Relaxed structures: Co4PdAl5

Films of Co4PdAl5 with (101) faces were cut to different thicknesses. Each has the bulk's composition, and bare surfaces. Indices refer to the conventional cell of the ordered crystal (P4/mmm). The in-plane lattice was held at the bulk's, and all atoms relaxed.

Co4PdAl5 (P4/mmm), relaxed in r2SCAN:
{"group": "P4/mmm", "cell": {"a": 2.811, "c": 15.012}, "sites": [["Al", "1d", 0.5, 0.5, 0.5], ["Al", "2h", 0.5, 0.5, 0.1179], ["Al", "2h", 0.5, 0.5, 0.3099], ["Co", "2g", 0, 0, 0.2146], ["Co", "2g", 0, 0, 0.4056], ["Pd", "1a", 0, 0, 0]]}

The (101) surface of Co4PdAl5 (P4/mmm), 5.5 Å film, spin-polarized, relaxed in r2SCAN:
20
Lattice="15.2747 0 0 0 2.8109 0 0 0 17.9971" pbc="T T F"
Al 1.139 1.405 6.334
Co 9.241 0 6.729
Al 4.232 1.405 6.942
Co 11.777 0 7.202
Pd 14.555 0 7.388
Al 7.366 1.405 7.654
Co 2.436 0 7.795
Co 5.459 0 8.444
Al 10.107 1.405 8.493
Al 12.947 1.405 8.92
Al 0.777 1.405 9.078
Al 3.617 1.405 9.504
Co 8.265 0 9.553
Co 11.288 0 10.202
Al 6.358 1.405 10.343
Pd 14.444 0 10.61
Co 1.947 0 10.795
Al 9.492 1.405 11.055
Co 4.483 0 11.268
Al 12.585 1.405 11.664

The (101) surface of Co4PdAl5 (P4/mmm), 5.5 Å film, spin-polarized, relaxed in PBEsol:
20
Lattice="15.2633 0 0 0 2.8077 0 0 0 17.9971" pbc="T T F"
Al 1.113 1.404 6.352
Co 9.279 0 6.807
Al 4.283 1.404 6.914
Co 11.651 0 7.344
Pd 14.529 0 7.427
Al 7.393 1.404 7.632
Co 2.477 0 7.747
Co 5.52 0 8.419
Al 10.07 1.404 8.547
Al 12.906 1.404 8.907
Al 0.807 1.404 9.09
Al 3.644 1.404 9.45
Co 8.194 0 9.578
Co 11.236 0 10.25
Al 6.321 1.404 10.365
Pd 14.448 0 10.571
Co 2.063 0 10.653
Al 9.43 1.404 11.083
Co 4.435 0 11.19
Al 12.601 1.404 11.646

The (101) surface of Co4PdAl5 (P4/mmm), 8.3 Å film, spin-polarized, relaxed in r2SCAN:
30
Lattice="15.2747 0 0 0 2.8109 0 0 0 20.757" pbc="T T F"
Al 1.318 1.405 6.433
Co 9.162 0 6.562
Co 11.671 0 6.961
Al 4.321 1.405 7.127
Pd 14.698 0 7.423
Al 7.331 1.405 7.567
Co 2.557 0 7.965
Al 10.079 1.405 8.322
Co 5.546 0 8.612
Al 12.829 1.405 8.647
Al 0.852 1.405 9.151
Co 8.341 0 9.371
Al 3.719 1.405 9.731
Co 11.247 0 9.958
Pd 14.241 0 10.378
Al 6.604 1.405 10.378
Co 1.96 0 10.799
Al 9.488 1.405 11.026
Co 4.867 0 11.386
Al 12.355 1.405 11.606
Co 7.661 0 12.145
Al 0.378 1.405 12.11
Al 3.128 1.405 12.435
Co 10.65 0 12.792
Al 5.876 1.405 13.19
Pd 13.784 0 13.334
Al 8.886 1.405 13.63
Co 1.536 0 13.796
Co 4.045 0 14.195
Al 11.89 1.405 14.324

The (101) surface of Co4PdAl5 (P4/mmm), 8.3 Å film, spin-polarized, relaxed in PBEsol:
30
Lattice="15.2633 0 0 0 2.8077 0 0 0 20.757" pbc="T T F"
Al 1.279 1.404 6.485
Co 9.167 0 6.661
Co 11.543 0 7.1
Al 4.34 1.404 7.133
Pd 14.632 0 7.44
Al 7.344 1.404 7.555
Co 2.592 0 7.982
Al 10.052 1.404 8.371
Co 5.581 0 8.608
Al 12.793 1.404 8.645
Al 0.827 1.404 9.139
Co 8.314 0 9.384
Al 3.758 1.404 9.719
Co 11.212 0 10.021
Pd 14.23 0 10.378
Al 6.599 1.404 10.378
Co 1.986 0 10.736
Al 9.439 1.404 11.038
Co 4.883 0 11.373
Al 12.37 1.404 11.618
Co 7.617 0 12.149
Al 0.404 1.404 12.112
Al 3.145 1.404 12.386
Co 10.605 0 12.775
Al 5.853 1.404 13.202
Pd 13.828 0 13.317
Al 8.857 1.404 13.623
Co 1.654 0 13.657
Co 4.031 0 14.095
Al 11.918 1.404 14.272

The (101) surface of Co4PdAl5 (P4/mmm), 11.0 Å film, spin-polarized, relaxed in r2SCAN:
40
Lattice="15.2747 0 0 0 2.8109 0 0 0 23.5168" pbc="T T F"
Al 1.404 1.405 6.449
Co 9.125 0 6.483
Co 11.61 0 6.874
Al 4.352 1.405 7.153
Pd 14.796 0 7.445
Al 7.329 1.405 7.545
Co 2.62 0 8.009
Al 10.055 1.405 8.245
Al 12.828 1.405 8.525
Co 5.561 0 8.641
Al 0.921 1.405 9.185
Co 8.347 0 9.329
Co 11.243 0 9.848
Al 3.77 1.405 9.781
Pd 14.217 0 10.313
Al 6.646 1.405 10.369
Co 2.037 0 10.854
Al 9.51 1.405 10.975
Co 4.931 0 11.439
Al 12.302 1.405 11.504
Al 0.388 1.405 12.013
Co 7.76 0 12.078
Al 3.181 1.405 12.541
Co 10.653 0 12.662
Al 6.045 1.405 13.148
Pd 13.748 0 13.204
Co 1.447 0 13.668
Al 8.92 1.405 13.736
Co 4.343 0 14.188
Al 11.77 1.405 14.332
Co 7.129 0 14.876
Al 15.137 1.405 14.992
Al 2.636 1.405 15.272
Co 10.07 0 15.508
Al 5.361 1.405 15.972
Pd 13.169 0 16.072
Al 8.338 1.405 16.364
Co 1.08 0 16.643
Co 3.565 0 17.033
Al 11.286 1.405 17.068
